Relaxed structures: MgLa2TiO6

In MgLa2TiO6, every Mg atom was replaced by Ca, Sr or Ba. Each began in the structure of MgLa2TiO6, and the atoms and the lattice relaxed within its symmetry.

MgLa2TiO6 (C2/m), relaxed in HSE06:
{"group": "C2/m", "cell": {"a": 9.61, "b": 5.524, "c": 5.576, "beta": 125.29}, "sites": [["La", "4i", 0.2496, 0.5, 0.2595], ["Mg", "2a", 0, 0, 0], ["O", "4i", 0.2414, 0.5, 0.8273], ["O", "8j", 0.0473, 0.2553, 0.3051], ["Ti", "2d", 0, 0.5, 0.5]]}

MgLa2TiO6 (C2/m), relaxed in PBEsol:
{"group": "C2/m", "cell": {"a": 9.577, "b": 5.507, "c": 5.572, "beta": 125.39}, "sites": [["La", "4i", 0.2494, 0.5, 0.2593], ["Mg", "2a", 0, 0, 0], ["O", "4i", 0.2423, 0.5, 0.8299], ["O", "8j", 0.0484, 0.2547, 0.3056], ["Ti", "2d", 0, 0.5, 0.5]]}

MgLa2TiO6 (C2/m), relaxed in r2SCAN+D3(BJ)-ATM:
{"group": "C2/m", "cell": {"a": 9.6, "b": 5.523, "c": 5.582, "beta": 125.42}, "sites": [["La", "4i", 0.2494, 0.5, 0.2576], ["Mg", "2a", 0, 0, 0], ["O", "4i", 0.2429, 0.5, 0.8264], ["O", "8j", 0.0455, 0.2546, 0.3024], ["Ti", "2d", 0, 0.5, 0.5]]}

CaLa2TiO6 (C2/m), unstable to distortion according to a learned potential, relaxed in PBEsol:
{"group": "C2/m", "cell": {"a": 9.829, "b": 5.675, "c": 5.748, "beta": 123.81}, "sites": [["Ca", "2a", 0, 0, 0], ["La", "4i", 0.2473, 0, 0.7268], ["O", "4i", 0.2261, 0.5, 0.842], ["O", "8j", 0.068, 0.2616, 0.3392], ["Ti", "2d", 0, 0.5, 0.5]]}

CaLa2TiO6 (C2/m), unstable to distortion according to a learned potential, relaxed in r2SCAN:
{"group": "C2/m", "cell": {"a": 9.9, "b": 5.717, "c": 5.779, "beta": 123.92}, "sites": [["Ca", "2a", 0, 0, 0], ["La", "4i", 0.2474, 0, 0.7281], ["O", "4i", 0.2263, 0.5, 0.8406], ["O", "8j", 0.0663, 0.2623, 0.338], ["Ti", "2d", 0, 0.5, 0.5]]}

CaLa2TiO6 (C2/m), unstable to distortion according to a learned potential, relaxed in r2SCAN+D3(BJ)-ATM:
{"group": "C2/m", "cell": {"a": 9.874, "b": 5.7, "c": 5.77, "beta": 124.0}, "sites": [["Ca", "2a", 0, 0, 0], ["La", "4i", 0.2474, 0, 0.7287], ["O", "4i", 0.2267, 0.5, 0.8406], ["O", "8j", 0.0659, 0.2621, 0.3375], ["Ti", "2d", 0, 0.5, 0.5]]}

SrLa2TiO6 (C2/m), unstable to distortion according to a learned potential, relaxed in PBEsol:
{"group": "C2/m", "cell": {"a": 9.964, "b": 5.757, "c": 5.842, "beta": 121.79}, "sites": [["La", "4i", 0.2448, 0, 0.7173], ["O", "4i", 0.2126, 0.5, 0.8458], ["O", "8j", 0.0796, 0.265, 0.3594], ["Sr", "2a", 0, 0, 0], ["Ti", "2d", 0, 0.5, 0.5]]}

SrLa2TiO6 (C2/m), unstable to distortion according to a learned potential, relaxed in r2SCAN:
{"group": "C2/m", "cell": {"a": 10.041, "b": 5.802, "c": 5.877, "beta": 121.94}, "sites": [["La", "4i", 0.2449, 0, 0.7184], ["O", "4i", 0.2127, 0.5, 0.8449], ["O", "8j", 0.0782, 0.2658, 0.3589], ["Sr", "2a", 0, 0, 0], ["Ti", "2d", 0, 0.5, 0.5]]}

SrLa2TiO6 (C2/m), unstable to distortion according to a learned potential, relaxed in r2SCAN+D3(BJ)-ATM:
{"group": "C2/m", "cell": {"a": 10.011, "b": 5.783, "c": 5.871, "beta": 122.01}, "sites": [["La", "4i", 0.2448, 0, 0.719], ["O", "4i", 0.2132, 0.5, 0.8448], ["O", "8j", 0.078, 0.2655, 0.3585], ["Sr", "2a", 0, 0, 0], ["Ti", "2d", 0, 0.5, 0.5]]}

BaLa2TiO6 (C2/m), unstable to distortion according to a learned potential, relaxed in PBEsol:
{"group": "C2/m", "cell": {"a": 10.132, "b": 5.742, "c": 5.92, "beta": 118.16}, "sites": [["Ba", "2a", 0, 0, 0], ["La", "4i", 0.2426, 0, 0.7105], ["O", "4i", 0.1905, 0.5, 0.8468], ["O", "8j", 0.0921, 0.2657, 0.3806], ["Ti", "2d", 0, 0.5, 0.5]]}

BaLa2TiO6 (C2/m), unstable to distortion according to a learned potential, relaxed in r2SCAN:
{"group": "C2/m", "cell": {"a": 10.221, "b": 5.79, "c": 5.956, "beta": 118.14}, "sites": [["Ba", "2a", 0, 0, 0], ["La", "4i", 0.2426, 0, 0.7105], ["O", "4i", 0.1894, 0.5, 0.8463], ["O", "8j", 0.0916, 0.2667, 0.3814], ["Ti", "2d", 0, 0.5, 0.5]]}

BaLa2TiO6 (C2/m), unstable to distortion according to a learned potential, relaxed in r2SCAN+D3(BJ)-ATM:
{"group": "C2/m", "cell": {"a": 10.177, "b": 5.764, "c": 5.954, "beta": 118.15}, "sites": [["Ba", "2a", 0, 0, 0], ["La", "4i", 0.2421, 0, 0.7111], ["O", "4i", 0.1902, 0.5, 0.8458], ["O", "8j", 0.0914, 0.2661, 0.381], ["Ti", "2d", 0, 0.5, 0.5]]}
